Computed properties of C20H16Cl4Cu4P4 (P-1)

This crystal was modelled from C20H16Cl4Cu4N4 (P-1) by replacing N by P.

Method
Our DFT code relaxed the cell in r2SCAN+D3(BJ), with our DFT code's soft PAW datasets, plane waves to 500 eV, Gaussian smearing of 0.02 eV. A copy was also relaxed with the hybrid HSE06+D3(BJ) (our DFT code).

Computing times, on virtual CPUs of a shared AMD EPYC server
Method | k-points | One run
r2SCAN+D3(BJ) (our DFT code) | 3×3×3 | 2 min on 2 CPUs
r2SCAN+rVV10 (VASP) | 3×3×3 | not given
DD-RSH-CAM (our DFT code) | 2×2×2 | 2.2 min on 2 CPUs
HSE06+D3(BJ) (our DFT code) | 2×2×2 | 80 s on 2 CPUs
One run is the wall time to compute the 48-atom cell from scratch, at fixed geometry with those k-points, plus any analysis of its bands, orbitals and charges, which differs between methods. One run of DD-RSH-CAM (our DFT code) leaves out the run for its permittivity. Semilocal runs correct the energies, forces and stresses of HSE06+D3(BJ) (our DFT code) for a coarse k-mesh, and a single run's time leaves them out.

An atom moved by 1.1 Å as the cell relaxed, so its bonds may not be those that it was built with. The formation energy's elemental references include diamond-cubic C and orthorhombic P. HSE06+D3(BJ) (our DFT code): In tests on layered crystals, this functional made a layer's own lattice about 1% too small, and put the layers about 3% too close. The HSE06+D3(BJ) k-mesh is coarse, which can put its gap about 0.05 eV off.

Structure
data_C20H16Cl4Cu4P4
_symmetry_space_group_name_H-M 'P-1'
_symmetry_Int_Tables_number 2
_cell_length_a 7.452
_cell_length_b 9.515
_cell_length_c 9.659
_cell_angle_alpha 63.11
_cell_angle_beta 75.93
_cell_angle_gamma 87.69
loop_
_atom_site_label
_atom_site_fract_x
_atom_site_fract_y
_atom_site_fract_z
H1 0.0577 0.995 0.1575
H2 0.8931 0.0033 0.4033
H3 0.0853 0.7676 0.5518
H4 0.0832 0.4767 0.2542
H5 0.2333 0.6772 0.0982
H6 0.6056 0.0725 0.0907
H7 0.4345 0.0101 0.3604
H8 0.4133 0.1984 0.4705
C1 0.071 0.1026 0.168
C2 0.9786 0.1077 0.3085
C3 0.0099 0.7603 0.6662
C4 0.0903 0.3819 0.2203
C5 0.1936 0.4094 0.0679
C6 0.707 0.4371 0.0526
C7 0.6981 0.3091 0.0203
C8 0.6038 0.163 0.1297
C9 0.5058 0.1268 0.2857
C10 0.493 0.2326 0.3487
P1 0.2105 0.2591 0.0104
P2 0.5984 0.4204 0.2424
Cl1 0.1556 0.3164 0.6223
Cl2 0.3755 0.779 0.2944
Cu1 0.3634 0.3524 0.7551
Cu2 0.3263 0.5349 0.4713

Stability
At 0 K, r2SCAN+D3(BJ) finds no imaginary vibration at the zone centre.

Properties
Method | Band gap (eV) | Formation energy (eV/atom) | Volume per atom (Å³) | Bulk modulus (GPa)
r2SCAN+D3(BJ) | 1.63 | −0.090 | 12.30 | n/a
HSE06+D3(BJ) | 2.58 | −0.039 | 12.34 | 12

In r2SCAN+D3(BJ) the conduction edge is mainly C p and P p. The hybrid DD-RSH-CAM in our DFT code disagrees on the band gap, giving 3.48 eV.